Relaxed structures: Cd5S2SeTe2

One point defect at a time was put into Cd5S2SeTe2: S vacancy (site 2 of 2); Se-on-Te antisite (site 1 of 2); Li interstitial. The perfect cell has 30 atoms. Its lattice was held, and the atoms relaxed.

A neutral S vacancy (site 2 of 2) in Cd5S2SeTe2 (Cm), 30-atom cell, relaxed in r2SCAN:
29
Lattice="0 3.7945 -6.5723 0 3.7945 6.5723 17.9426 -2.5297 0" pbc="T T T"
Cd 13.87 2.679 -4.583
Cd 3.717 2.506 -4.353
Te 16.79 2.615 -4.437
S 6.278 2.431 -4.341
Cd 0.085 3.844 -2.285
Cd 10.774 3.65 -2.165
Se 2.755 3.787 -2.199
S 13.359 3.902 -2.246
Cd 7.087 1.149 -2.146
Te 9.963 0.996 -2.003
Cd 11.709 -0.299 0
Se 2.844 -0.011 0
Cd 0.201 0.129 0
Cd 3.696 2.532 0
S 6.261 2.458 0
Te 17.026 2.607 0
Cd 14.337 3.285 0
Cd 6.983 4.997 0
Te 9.808 5.075 0
Te 9.963 0.996 2.003
Cd 7.087 1.149 2.146
Cd 10.774 3.65 2.165
Se 2.755 3.787 2.199
S 13.359 3.902 2.246
Cd 0.085 3.844 2.285
S 6.278 2.431 4.341
Cd 3.717 2.506 4.353
Te 16.79 2.615 4.437
Cd 13.87 2.679 4.583

A neutral S vacancy (site 2 of 2) in Cd5S2SeTe2 (Cm), 30-atom cell, relaxed in PBEsol:
29
Lattice="0 3.7571 -6.507 0 3.7571 6.507 17.7799 -2.5049 0" pbc="T T T"
Cd 13.74 2.652 -4.532
Te 16.628 2.592 -4.397
S 6.229 2.402 -4.296
Cd 3.687 2.483 -4.309
Cd 0.078 3.81 -2.266
Se 2.726 3.752 -2.177
S 13.225 3.869 -2.228
Cd 7.027 1.133 -2.122
Cd 10.668 3.609 -2.142
Te 9.88 0.969 -1.965
Cd 11.63 -0.301 0
Se 2.82 -0.009 0
Cd 0.2 0.127 0
S 6.211 2.433 0
Cd 3.665 2.511 0
Te 16.871 2.582 0
Cd 14.203 3.265 0
Cd 6.921 4.946 0
Te 9.722 5.044 0
Te 9.88 0.969 1.965
Cd 7.027 1.133 2.122
Cd 10.668 3.609 2.142
Se 2.726 3.752 2.177
S 13.225 3.869 2.228
Cd 0.078 3.81 2.266
S 6.229 2.402 4.296
Cd 3.687 2.483 4.309
Te 16.628 2.592 4.397
Cd 13.74 2.652 4.532

A neutral Se-on-Te antisite (site 1 of 2) in Cd5S2SeTe2 (Cm), 30-atom cell, relaxed in r2SCAN:
30
Lattice="0 3.7945 -6.5723 0 3.7945 6.5723 17.9426 -2.5297 0" pbc="T T T"
Cd 3.724 2.525 -4.365
S 6.283 2.52 -4.365
Cd 14.132 2.536 -4.392
Te 16.978 2.532 -4.387
Cd 7.076 1.264 -2.191
Se 9.78 1.266 -2.191
Cd 10.854 3.678 -2.191
Cd 0.182 3.796 -2.191
Se 2.84 3.806 -2.191
S 13.406 3.775 -2.191
Cd 10.854 0.059 -0.102
Cd 0.202 -0.002 0.002
Se 2.854 -0.004 0.009
S 13.406 0.01 -0.018
Cd 3.724 2.525 -0.016
S 6.283 2.52 -0.017
Cd 14.132 2.536 0.011
Te 16.978 2.532 0.005
Cd 6.973 5.059 0
Te 9.801 5.06 0
Cd 6.973 1.264 2.19
Te 9.801 1.266 2.19
Cd 0.202 3.792 2.189
Se 2.854 3.79 2.182
S 13.406 3.805 2.209
Cd 10.854 3.854 2.293
Cd 3.724 2.543 4.382
S 6.283 2.547 4.382
Cd 14.136 2.518 4.382
Te 16.984 2.522 4.382

A neutral Se-on-Te antisite (site 1 of 2) in Cd5S2SeTe2 (Cm), 30-atom cell, relaxed in PBEsol:
30
Lattice="0 3.7571 -6.507 0 3.7571 6.507 17.7799 -2.5049 0" pbc="T T T"
Cd 3.699 2.5 -4.322
S 6.232 2.496 -4.322
Cd 13.989 2.512 -4.349
Te 16.816 2.505 -4.344
Cd 7.009 1.251 -2.169
Se 9.69 1.254 -2.169
Cd 10.757 3.644 -2.169
S 13.287 3.739 -2.169
Cd 0.187 3.756 -2.169
Se 2.813 3.768 -2.169
Cd 10.757 0.059 -0.101
Cd 0.208 -0.004 0.002
Se 2.829 -0.004 0.009
S 13.287 0.01 -0.017
Cd 3.699 2.5 -0.016
S 6.232 2.496 -0.016
Cd 13.989 2.512 0.011
Te 16.816 2.505 0.006
Cd 6.909 5.009 0.001
Te 9.712 5.011 0.001
Cd 6.909 1.252 2.168
Te 9.712 1.254 2.168
Cd 0.208 3.753 2.167
Se 2.828 3.753 2.16
S 13.287 3.767 2.186
Cd 10.757 3.816 2.27
Cd 3.699 2.517 4.338
S 6.232 2.52 4.338
Cd 13.994 2.493 4.338
Te 16.822 2.495 4.338

A neutral Li interstitial in Cd5S2SeTe2 (Cm), 30-atom cell, spin-polarized, relaxed in r2SCAN:
31
Lattice="0 3.7945 -6.5723 0 3.7945 6.5723 17.9426 -2.5297 0" pbc="T T T"
Cd 14.129 2.62 -4.533
Cd 3.606 2.536 -4.364
S 6.154 2.528 -4.373
Te 16.936 2.541 -4.404
Cd 6.782 1.261 -2.191
Te 9.696 1.264 -2.191
Li 12.603 1.266 -2.191
S 13.336 3.646 -2.191
Cd 0.08 3.794 -2.191
Se 2.725 3.798 -2.191
Cd 10.779 3.853 -2.191
S 13.339 0.077 -0.132
Cd 0.17 -0.002 0.001
Se 2.791 -0.001 0.002
Cd 3.606 2.536 -0.017
S 6.154 2.528 -0.009
Te 16.936 2.541 0.022
Cd 6.77 5.06 0.003
Te 9.633 5.06 0.001
Cd 10.783 -0.029 0.05
Cd 14.129 2.62 0.152
Cd 10.783 3.766 2.14
Cd 6.77 1.266 2.187
Te 9.633 1.266 2.19
Cd 0.17 3.793 2.19
Se 2.791 3.793 2.189
S 13.339 3.872 2.323
Cd 14.132 2.355 4.382
Cd 3.606 2.518 4.382
S 6.154 2.53 4.382
Te 16.939 2.502 4.382

A neutral Li interstitial in Cd5S2SeTe2 (Cm), 30-atom cell, spin-polarized, relaxed in PBEsol:
31
Lattice="0 3.7571 -6.507 0 3.7571 6.507 17.7799 -2.5049 0" pbc="T T T"
Cd 13.999 2.584 -4.47
Te 16.779 2.515 -4.361
Cd 3.576 2.513 -4.321
S 6.102 2.504 -4.331
Cd 6.711 1.248 -2.169
Te 9.593 1.252 -2.169
Li 12.467 1.254 -2.169
S 13.221 3.629 -2.169
Cd 0.075 3.755 -2.169
Se 2.695 3.76 -2.169
Cd 10.687 3.808 -2.169
S 13.224 0.067 -0.114
Cd 0.168 -0.003 0.001
Se 2.765 0 0.002
Cd 10.691 -0.025 0.044
Cd 3.576 2.513 -0.017
S 6.102 2.504 -0.007
Te 16.779 2.515 0.023
Cd 6.716 5.01 0.004
Te 9.547 5.011 0.001
Cd 13.999 2.584 0.132
Cd 10.691 3.732 2.125
Cd 6.716 1.253 2.165
Te 9.547 1.254 2.168
Cd 0.168 3.754 2.168
Se 2.765 3.757 2.167
S 13.224 3.824 2.283
Cd 14.002 2.353 4.338
Cd 3.577 2.491 4.338
S 6.103 2.503 4.338
Te 16.782 2.475 4.338
